Monoclinic Zr4AsSe2S3 from first principles

Zr4AsSe2S3 was derived from Zr4AsSe5 (C2/m) by replacing 60% of the Se by S in an ordered pattern.

How was it computed?
Structure relaxed by r2SCAN in our DFT code. Also run on that structure: the hybrid HSE06 (our DFT code). Relaxed separately: PBEsol (our DFT code) and the machine-learned potential SevenNet-0.

Computing times, on virtual CPUs of a shared AMD EPYC server
Method | k-points | One run
r2SCAN (our DFT code) | 8×4×8 | 1.7 min on 1 CPU
r2SCAN (VASP) | 8×4×8 | not given
PBEsol (our DFT code) | 8×4×8 | 65 s on 1 CPU
TM (VASP) | 8×4×8 | not given
r2SCAN+D3(BJ)-ATM (our DFT code) | 8×4×8 | 71 s on 2 CPUs
HSE06 (our DFT code) | 8×4×8 | 59 s on 8 CPUs
HSE12s (our DFT code) | 8×4×8 | 70 s on 8 CPUs
SevenNet-0 | n/a | under 1 s on 1 CPU
One run is the wall time to compute the 10-atom cell from scratch, at fixed geometry with those k-points, plus any analysis of its bands, orbitals and charges, which differs between methods.

The formation energy's elemental references include the S8 molecule. HSE06 tends to make a metal's bands too wide and its moments too large, so a GGA is often nearer to measurement. The density of states is a broadened average over interpolated bands, and can be 20% or more from the value at the Fermi level itself.

Where are the atoms?
Monoclinic, C2/m (No. 12), with a = 16.170 Å, b = 3.736 Å, c = 7.514 Å, β = 102.6°
As 2a (0, 0, 0)
S 2c (0, 0, 1/2), 4i (0.3323, 0, 0.169)
Se 4i (0.3312, 0, 0.663)
Zr 4i (0.1698, 0, 0.079), 4i (0.4995, 0, 0.262)

What does the calculation predict?
Formation energy (eV/atom): r2SCAN gives −1.639, PBEsol gives −1.473, SevenNet-0 gives −1.404
Volume per atom (Å³): r2SCAN gives 22.15, PBEsol gives 21.24, SevenNet-0 gives 22.61
Bulk modulus (GPa): SevenNet-0 gives 60
Density of states within 0.4 eV of E_F (states/eV per atom): r2SCAN gives 0.41, HSE06 gives 0.34, PBEsol gives 0.40

It has no band gap in r2SCAN, and the states at the Fermi level are mainly Zr d. It has none in HSE06 or HSE12s either. The tight-binding model GFN1-xTB has no result, as it relaxes the crystal to another structure.

What is known of its stability?
At 0 K, SevenNet-0 finds no imaginary vibration in a supercell of 20 atoms. Its r2SCAN energy of mixing from Zr4AsSe5 and Zr4AsS5 in the C2/m structure is −9 meV/atom.